Hexagonal YGa5 from first principles

This crystal was modelled from YZn5 (P6/mmm) by replacing Zn by Ga.

GPAW relaxed the cell in PBE, with GPAW's PBE PAW data sets, plane waves to 600 eV, Gaussian smearing of 0.1 eV. A copy was also relaxed with the machine-learned potential MACE-MPA-0.

Computing times, on virtual CPUs of a shared server
Method | k-points | One run
PBE (GPAW) | 8×8×8 | 64 s on 2 CPUs
MACE-MPA-0 | n/a | under 1 s on 1 CPU
One run is the wall time to compute the 6-atom cell from scratch, at fixed geometry with those k-points, plus any analysis of its bands, orbitals and charges, which differs between methods.

The density of states is a broadened average over interpolated bands, and can be 20% or more from the value at the Fermi level itself.

Method | Formation energy (eV/atom) | Volume per atom (Å³) | Density of states at E_F (states/eV per atom)
PBE | −0.177 | 20.31 | 0.52
MACE-MPA-0 | −0.183 | 20.15 | n/a

It has no band gap in PBE, and the states at the Fermi level are mainly Ga p and Y d.

At 0 K, MACE-MPA-0 finds it unstable, with imaginary vibration at the zone centre (down to 59i cm⁻¹).

The crystal is hexagonal (P6/mmm). Its primitive cell in POSCAR format:
YGa5
1.0
5.5748 0 0
-2.7874 4.8279 0
0 0 4.528
Ga Y
5 1
Direct
0 0.5 0.5
0.3333 0.6667 0
0.6667 0.3333 0
0.5 0 0.5
0.5 0.5 0.5
0 0 0